Relaxed structures: ZrWO5

Hydrostatic pressure was applied to ZrWO5. The atoms and the lattice relaxed at each pressure.

ZrWO5 (I4mm), at 2.5 GPa, relaxed in LDA (VASP):
{"group": "I4mm", "cell": {"a": 5.26, "c": 9.56}, "sites": [["O", "2a", 0, 0, 0.0091], ["O", "8c", 0.2401, 0.2401, 0.2479], ["W", "2a", 0, 0, 0.1973], ["Zr", "2a", 0, 0, 0.8019]]}

ZrWO5 (I4mm), at 5 GPa, relaxed in LDA (VASP):
{"group": "I4mm", "cell": {"a": 5.254, "c": 9.405}, "sites": [["O", "2a", 0, 0, 0.0078], ["O", "8c", 0.2399, 0.2399, 0.2487], ["W", "2a", 0, 0, 0.1982], ["Zr", "2a", 0, 0, 0.7993]]}

ZrWO5 (I4mm), at 7.5 GPa, relaxed in LDA (VASP):
{"group": "I4mm", "cell": {"a": 5.262, "c": 9.18}, "sites": [["O", "2a", 0, 0, 0.0055], ["O", "8c", 0.2391, 0.2391, 0.2503], ["W", "2a", 0, 0, 0.1994], ["Zr", "2a", 0, 0, 0.7939]]}

ZrWO5 (I4mm), at 10 GPa, relaxed in LDA (VASP):
{"group": "I4mm", "cell": {"a": 5.323, "c": 7.99}, "sites": [["O", "2a", 0, 0, 0.9894], ["O", "8c", 0.2374, 0.2374, 0.2641], ["W", "2a", 0, 0, 0.2079], ["Zr", "2a", 0, 0, 0.7461]]}
